Relaxed structures: AcOBr

The amount of Se in AcOBr was varied, by putting it in place of one Br atom in cells of 48, 24 and 12 atoms. In each cell the atoms and the lattice relaxed.

AcOBr (P4/nmm), relaxed in r2SCAN (our DFT code):
{"group": "P4/nmm", "origin": 2, "cell": {"a": 4.308, "c": 7.598}, "sites": [["Ac", "2c", 0.25, 0.25, 0.8358], ["Br", "2c", 0.25, 0.25, 0.3637], ["O", "2a", 0.25, 0.75, 0]]}

AcOBr (P4/nmm), relaxed in optB86b-vdW (VASP):
{"group": "P4/nmm", "origin": 2, "cell": {"a": 4.291, "c": 7.477}, "sites": [["Ac", "2c", 0.25, 0.25, 0.833], ["Br", "2c", 0.25, 0.25, 0.3663], ["O", "2a", 0.25, 0.75, 0]]}

AcOBr (P4/nmm), relaxed in MS1 (VASP):
{"group": "P4/nmm", "origin": 2, "cell": {"a": 4.285, "c": 7.754}, "sites": [["Ac", "2c", 0.25, 0.25, 0.8394], ["Br", "2c", 0.25, 0.25, 0.3601], ["O", "2a", 0.25, 0.75, 0]]}

Se substituting for Br in AcOBr (P4/nmm), 6.25% Se, spin-polarized, relaxed in r2SCAN (our DFT code):
{"group": "I4mm", "cell": {"a": 12.178, "c": 15.243}, "sites": [["Ac", "2a", 0, 0, 0.4581], ["Ac", "2a", 0, 0, 0.9536], ["Ac", "4b", 0, 0.5, 0.4567], ["Ac", "8c", 0.2497, 0.2497, 0.9566], ["Ac", "8d", 0, 0.2499, 0.2924], ["Ac", "8d", 0, 0.2505, 0.792], ["Br", "2a", 0, 0, 0.6925], ["Br", "4b", 0, 0.5, 0.1923], ["Br", "8c", 0.2496, 0.2496, 0.6932], ["Br", "8d", 0, 0.246, 0.0573], ["Br", "8d", 0, 0.2506, 0.5565], ["O", "8c", 0.125, 0.125, 0.3758], ["O", "8c", 0.125, 0.125, 0.8736], ["O", "16e", 0.1245, 0.3746, 0.8751], ["Se", "2a", 0, 0, 0.2074]]}

Se substituting for Br in AcOBr (P4/nmm), 6.25% Se, spin-polarized, relaxed in PBEsol (our DFT code):
{"group": "I4mm", "cell": {"a": 12.05, "c": 14.883}, "sites": [["Ac", "2a", 0, 0, 0.4591], ["Ac", "2a", 0, 0, 0.9562], ["Ac", "4b", 0, 0.5, 0.4581], ["Ac", "8c", 0.2497, 0.2497, 0.9581], ["Ac", "8d", 0, 0.2497, 0.2905], ["Ac", "8d", 0, 0.2503, 0.7906], ["Br", "2a", 0, 0, 0.6913], ["Br", "4b", 0, 0.5, 0.1909], ["Br", "8c", 0.2496, 0.2496, 0.6916], ["Br", "8d", 0, 0.2462, 0.0588], ["Br", "8d", 0, 0.2504, 0.5579], ["O", "8c", 0.125, 0.125, 0.874], ["O", "8c", 0.1251, 0.1251, 0.3757], ["O", "16e", 0.1246, 0.3746, 0.875], ["Se", "2a", 0, 0, 0.206]]}

Se substituting for Br in AcOBr (P4/nmm), 12.5% Se, spin-polarized, relaxed in r2SCAN (our DFT code):
{"group": "I4mm", "cell": {"a": 8.61, "c": 15.278}, "sites": [["Ac", "2a", 0, 0, 0.078], ["Ac", "2a", 0, 0, 0.583], ["Ac", "4b", 0, 0.5, 0.081], ["Ac", "8c", 0.2494, 0.2494, 0.4165], ["Br", "2a", 0, 0, 0.8164], ["Br", "4b", 0, 0.5, 0.3182], ["Br", "8c", 0.2458, 0.2458, 0.182], ["O", "8d", 0, 0.249, 0.501], ["O", "8d", 0, 0.2509, 0.9986], ["Se", "2a", 0, 0, 0.3318]]}

Se substituting for Br in AcOBr (P4/nmm), 12.5% Se, spin-polarized, relaxed in PBEsol (our DFT code):
{"group": "I4mm", "cell": {"a": 8.52, "c": 14.897}, "sites": [["Ac", "2a", 0, 0, 0.08], ["Ac", "2a", 0, 0, 0.5844], ["Ac", "4b", 0, 0.5, 0.0827], ["Ac", "8c", 0.2492, 0.2492, 0.4147], ["Br", "2a", 0, 0, 0.8149], ["Br", "4b", 0, 0.5, 0.3164], ["Br", "8c", 0.2459, 0.2459, 0.1835], ["O", "8d", 0, 0.2492, 0.5012], ["O", "8d", 0, 0.251, 0.9986], ["Se", "2a", 0, 0, 0.3304]]}

Se substituting for Br in AcOBr (P4/nmm), 25% Se, spin-polarized, relaxed in r2SCAN (our DFT code):
12
Lattice="-4.303 4.303 0 -4.303 -4.303 0 4.303 0 7.6794" pbc="T T T"
Ac -6.455 0 1.196
Ac -2.152 0 1.244
Br -4.303 -2.152 2.794
Br -4.303 2.152 2.794
Br -2.152 0 4.892
Se 2.152 0 5.072
Ac 0 -2.152 6.376
Ac 0 2.152 6.376
O -2.152 -2.153 7.672
O -4.305 0 7.672
O 0.002 0 7.672
O -2.152 2.153 7.672

Se substituting for Br in AcOBr (P4/nmm), 25% Se, spin-polarized, relaxed in PBEsol (our DFT code):
12
Lattice="-4.2607 4.2607 0 -4.2607 -4.2607 0 4.2607 0 7.4237" pbc="T T T"
Ac -6.391 0 1.212
Ac -2.13 0 1.226
Br -4.261 -2.13 2.729
Br -4.261 2.13 2.729
Br -2.13 0 4.693
Se 2.13 0 4.846
Ac 0 -2.13 6.132
Ac 0 2.13 6.132
O -2.13 -2.126 7.422
O -4.256 0 7.422
O -0.005 0 7.422
O -2.13 2.126 7.422

Se substituting for Br in AcOBr (P4/nmm), 25% Se, spin-polarized, relaxed in optB86b-vdW (VASP):
12
Lattice="-4.2903 4.2903 0 -4.2903 -4.2903 0 4.2903 0 7.4784" pbc="T T T"
Ac -6.435 0 1.218
Ac -2.145 0 1.236
Br -4.29 -2.145 2.744
Br -4.29 2.145 2.744
Br -2.145 0 4.732
Se 2.145 0 4.881
Ac 0 -2.145 6.181
Ac 0 2.145 6.181
O -2.145 -2.141 7.477
O -4.287 0 7.477
O -0.004 0 7.477
O -2.145 2.141 7.477

Se substituting for Br in AcOBr (P4/nmm), 25% Se, spin-polarized, relaxed in MS1 (VASP):
12
Lattice="-4.278 4.278 0 -4.278 -4.278 0 4.278 0 7.8862" pbc="T T T"
Ac -6.417 0 1.189
Ac -2.139 0 1.238
Br -4.278 -2.139 2.836
Br -4.278 2.139 2.836
Br -2.139 0 5.069
Se 2.139 0 5.253
Ac 0 -2.139 6.581
Ac 0 2.139 6.581
O -2.139 -2.142 7.876
O -4.281 0 7.876
O 0.003 0 7.876
O -2.139 2.142 7.876
